Relaxed structures: Y3VPd12

One point defect at a time was put into Y3VPd12: Y vacancy (site 2 of 2); Pd vacancy (site 5 of 5). The perfect cell has 32 atoms. Its lattice was held, and the atoms relaxed.

A neutral Y vacancy (site 2 of 2) in Y3VPd12 (P4/mmm), 32-atom cell, relaxed in r2SCAN:
{"group": "I4mm", "cell": {"a": 5.711, "c": 32.219}, "sites": [["Pd", "4b", 0, 0.5, 0.0015], ["Pd", "4b", 0, 0.5, 0.1299], ["Pd", "4b", 0, 0.5, 0.2482], ["Pd", "4b", 0, 0.5, 0.3701], ["Pd", "8c", 0.2423, 0.2423, 0.0678], ["Pd", "8c", 0.2466, 0.2466, 0.1929], ["Pd", "8c", 0.2488, 0.2488, 0.4362], ["Pd", "8c", 0.2494, 0.2494, 0.8039], ["V", "2a", 0, 0, 0.2494], ["V", "2a", 0, 0, 0.7438], ["Y", "2a", 0, 0, 0.0009], ["Y", "2a", 0, 0, 0.3714], ["Y", "2a", 0, 0, 0.5048], ["Y", "2a", 0, 0, 0.6274], ["Y", "2a", 0, 0, 0.8725]]}

A neutral Y vacancy (site 2 of 2) in Y3VPd12 (P4/mmm), 32-atom cell, relaxed in PBEsol:
{"group": "I4mm", "cell": {"a": 5.659, "c": 31.98}, "sites": [["Pd", "4b", 0, 0.5, 0.0016], ["Pd", "4b", 0, 0.5, 0.1297], ["Pd", "4b", 0, 0.5, 0.2481], ["Pd", "4b", 0, 0.5, 0.3702], ["Pd", "8c", 0.2426, 0.2426, 0.0679], ["Pd", "8c", 0.2465, 0.2465, 0.1924], ["Pd", "8c", 0.249, 0.249, 0.4363], ["Pd", "8c", 0.2495, 0.2495, 0.8042], ["V", "2a", 0, 0, 0.2489], ["V", "2a", 0, 0, 0.7442], ["Y", "2a", 0, 0, 0.0011], ["Y", "2a", 0, 0, 0.3717], ["Y", "2a", 0, 0, 0.5046], ["Y", "2a", 0, 0, 0.6274], ["Y", "2a", 0, 0, 0.8727]]}

A neutral Pd vacancy (site 5 of 5) in Y3VPd12 (P4/mmm), 32-atom cell, relaxed in r2SCAN:
31
Lattice="-4.038 -4.038 0 4.038 -4.038 0 0 4.038 16.1094" pbc="T T T"
Pd -2.012 -6.057 0.021
Pd 2.012 -6.057 0.021
Y 0 -4.026 0.023
Y 0 -0.012 0.023
Pd 0 -6.057 2.128
Pd -2.019 -4.038 2.135
Pd 2.019 -4.038 2.135
Pd 0 -2.019 2.126
Y 0 -4.098 4.187
Pd -1.964 -2.019 4.229
Pd 1.964 -2.019 4.229
Y 0 0.06 4.187
Pd -2.019 -4.038 6.271
Pd 2.019 -4.038 6.271
Pd 0 -2.019 6.419
Pd -2.295 -2.019 7.945
Pd 2.295 -2.019 7.945
V 0 -4.169 8.029
V 0 0.131 8.029
Pd 0 -2.019 9.592
Pd -2.019 0 9.755
Pd 2.019 0 9.755
Pd 0 2.019 9.925
Pd -2.025 -2.019 11.903
Pd 2.025 -2.019 11.903
Y 0 -3.997 11.985
Y 0 -0.041 11.985
Pd 0 -2.019 14.037
Pd -2.019 0 14.025
Pd 2.019 0 14.025
Pd 0 2.019 14.016

A neutral Pd vacancy (site 5 of 5) in Y3VPd12 (P4/mmm), 32-atom cell, relaxed in PBEsol:
31
Lattice="-4.0013 -4.0013 0 4.0013 -4.0013 0 0 4.0013 15.9899" pbc="T T T"
Y 0 -3.99 0.023
Pd -2.006 -2.001 0.02
Pd 2.006 -2.001 0.02
Y 0 -0.011 0.023
Pd 0 -6.002 2.106
Pd -2.001 -4.001 2.116
Pd 2.001 -4.001 2.116
Pd 0 -2.001 2.107
Y 0 -4.072 4.153
Pd -1.936 -2.001 4.188
Pd 1.936 -2.001 4.188
Y 0 0.071 4.153
Pd -2.001 -4.001 6.216
Pd 2.001 -4.001 6.216
Pd 0 -2.001 6.347
Pd -2.251 -2.001 7.893
Pd 2.251 -2.001 7.893
V 0 -4.118 7.967
V 0 0.116 7.967
Pd 0 -2.001 9.555
Pd -2.001 0 9.697
Pd 2.001 0 9.697
Pd 0 2.001 9.844
Pd -2.005 -2.001 11.818
Pd 2.005 -2.001 11.818
Y 0 -3.966 11.901
Y 0 -0.036 11.901
Pd 0 -2.001 13.933
Pd -2.001 0 13.923
Pd 2.001 0 13.923
Pd 0 2.001 13.915
